Relaxed structures: Bi2S3

A uniaxial stress strained Bi2S3 along [001]. Positive strain is tensile. The atoms and the rest of the lattice relaxed, so that the only stress is the imposed one.

Bi2S3 (Pnma), relaxed in r2SCAN+D3(BJ) (VASP):
{"group": "Pnma", "cell": {"a": 11.354, "b": 3.981, "c": 11.07}, "sites": [["Bi", "4c", 0.0137, 0.25, 0.1743], ["Bi", "4c", 0.1605, 0.75, 0.4672], ["S", "4c", 0.0492, 0.25, 0.6288], ["S", "4c", 0.1217, 0.75, 0.0572], ["S", "4c", 0.2142, 0.25, 0.3067]]}

Bi2S3 (Pnma), relaxed in rev-vdW-DF2 (VASP):
{"group": "Pnma", "cell": {"a": 11.285, "b": 4.002, "c": 11.056}, "sites": [["Bi", "4c", 0.0078, 0.25, 0.1743], ["Bi", "4c", 0.1641, 0.75, 0.4672], ["S", "4c", 0.0502, 0.25, 0.6298], ["S", "4c", 0.1225, 0.75, 0.0571], ["S", "4c", 0.2171, 0.25, 0.3047]]}

Bi2S3 (Pnma), -1% uniaxial strain along [001], relaxed in r2SCAN+D3(BJ) (VASP):
{"group": "Pnma", "cell": {"a": 11.389, "b": 3.991, "c": 10.96}, "sites": [["Bi", "4c", 0.0128, 0.25, 0.1741], ["Bi", "4c", 0.161, 0.75, 0.4674], ["S", "4c", 0.0486, 0.25, 0.6292], ["S", "4c", 0.1219, 0.75, 0.057], ["S", "4c", 0.2142, 0.25, 0.3061]]}

Bi2S3 (Pnma), -1% uniaxial strain along [001], relaxed in rev-vdW-DF2 (VASP):
{"group": "Pnma", "cell": {"a": 11.321, "b": 4.012, "c": 10.945}, "sites": [["Bi", "4c", 0.0071, 0.25, 0.1742], ["Bi", "4c", 0.1647, 0.75, 0.4674], ["S", "4c", 0.0497, 0.25, 0.6299], ["S", "4c", 0.1228, 0.75, 0.0572], ["S", "4c", 0.2172, 0.25, 0.3039]]}

Bi2S3 (Pnma), -2% uniaxial strain along [001], relaxed in r2SCAN+D3(BJ) (VASP):
{"group": "Pnma", "cell": {"a": 11.425, "b": 4.001, "c": 10.849}, "sites": [["Bi", "4c", 0.0121, 0.25, 0.1739], ["Bi", "4c", 0.1616, 0.75, 0.4676], ["S", "4c", 0.048, 0.25, 0.6295], ["S", "4c", 0.122, 0.75, 0.0569], ["S", "4c", 0.2143, 0.25, 0.3054]]}

Bi2S3 (Pnma), -2% uniaxial strain along [001], relaxed in rev-vdW-DF2 (VASP):
{"group": "Pnma", "cell": {"a": 11.358, "b": 4.022, "c": 10.834}, "sites": [["Bi", "4c", 0.0066, 0.25, 0.1743], ["Bi", "4c", 0.1654, 0.75, 0.4676], ["S", "4c", 0.0491, 0.25, 0.63], ["S", "4c", 0.123, 0.75, 0.0573], ["S", "4c", 0.2173, 0.25, 0.303]]}

Bi2S3 (Pnma), -3% uniaxial strain along [001], relaxed in r2SCAN+D3(BJ) (VASP):
{"group": "Pnma", "cell": {"a": 11.466, "b": 4.011, "c": 10.738}, "sites": [["Bi", "4c", 0.0115, 0.25, 0.1738], ["Bi", "4c", 0.1621, 0.75, 0.4679], ["S", "4c", 0.0474, 0.25, 0.6297], ["S", "4c", 0.1221, 0.75, 0.0569], ["S", "4c", 0.2144, 0.25, 0.3048]]}

Bi2S3 (Pnma), -3% uniaxial strain along [001], relaxed in rev-vdW-DF2 (VASP):
{"group": "Pnma", "cell": {"a": 11.397, "b": 4.032, "c": 10.724}, "sites": [["Bi", "4c", 0.0061, 0.25, 0.1743], ["Bi", "4c", 0.166, 0.75, 0.4678], ["S", "4c", 0.0485, 0.25, 0.63], ["S", "4c", 0.1232, 0.75, 0.0574], ["S", "4c", 0.2174, 0.25, 0.3022]]}

Bi2S3 (Pnma), -3% uniaxial strain along [001], other dimensions held, relaxed in r2SCAN+D3(BJ) (VASP):
{"group": "Pnma", "cell": {"a": 11.353, "b": 3.982, "c": 10.738}, "sites": [["Bi", "4c", 0.0097, 0.25, 0.1743], ["Bi", "4c", 0.1641, 0.75, 0.468], ["S", "4c", 0.0479, 0.25, 0.6296], ["S", "4c", 0.1226, 0.75, 0.0568], ["S", "4c", 0.2159, 0.25, 0.3037]]}

Bi2S3 (Pnma), -3% uniaxial strain along [001], other dimensions held, relaxed in rev-vdW-DF2 (VASP):
{"group": "Pnma", "cell": {"a": 11.285, "b": 4.002, "c": 10.724}, "sites": [["Bi", "4c", 0.0038, 0.25, 0.1747], ["Bi", "4c", 0.1679, 0.75, 0.468], ["S", "4c", 0.0491, 0.25, 0.6298], ["S", "4c", 0.1236, 0.75, 0.0576], ["S", "4c", 0.2187, 0.25, 0.3012]]}
